IrAsO4 (I41md)

IrAsO4 was built from RuAsO4 (I41md) by replacing Ru by Ir.

PBEsol: plane-wave DFT (our DFT code), gave the structure
PET-OMat-S: machine-learned potential, relaxed for itself
r2SCAN: meta-GGA DFT (our DFT code), relaxed for itself
MS-B86bl: meta-GGA DFT (VASP), relaxed for itself

Computing times, on virtual CPUs of a shared AMD EPYC server
Method | k-points | One run
PBEsol (our DFT code) | 7×7×7 | 72 s on 1 CPU
r2SCAN (our DFT code) | 7×7×7 | 79 s on 1 CPU
MS-B86bl (VASP) | 7×7×7 | not given
PET-OMat-S | n/a | under 1 s on 1 CPU
One run is the wall time to compute the 12-atom cell from scratch, at fixed geometry with those k-points, plus any analysis of its bands, orbitals and charges, which differs between methods.

PBEsol often misses the gap of magnetic compounds like this one. MS-B86bl is a meta-GGA “made simple”, meant for molecules on metals. The density of states is a broadened average over interpolated bands, and can be 20% or more from the value at the Fermi level itself. The spins were started parallel, and another order may lie lower.

The crystal is tetragonal, I41md (No. 109), with a = 6.397 Å, c = 6.087 Å. Its sites are O 8b (0.307, 0, 0.232), 8b (0, 0.190, 0.000); As 4a (0, 0, 0.240); Ir 4a (0, 0, 0.746).

Property | PBEsol | PET-OMat-S | r2SCAN | MS-B86bl
Formation energy (eV/atom) | −0.957 | n/a | −0.995 | −0.685
Spin moment per atom (μB) | 0.03 | n/a | 0.00 | 0.04
Volume per atom (Å³) | 10.38 | 10.85 | 10.27 | 10.67
Density of states within 0.4 eV of E_F (states/eV per atom) | 0.37 | n/a | 0.30 | 0.34
Highest phonon at Γ (cm⁻¹) | 785 | 732 | 837 | n/a

It has no band gap in PBEsol, and the states at the Fermi level are mainly Ir d and O p. The hybrid HSE06 in the program VASP has no result, as it failed a test of convergence. The hybrid HSE06 in our DFT code has no result, as its electronic state failed the program's own checks.

At 0 K, PBEsol finds it unstable, with imaginary vibration at the zone centre (down to 83i cm⁻¹).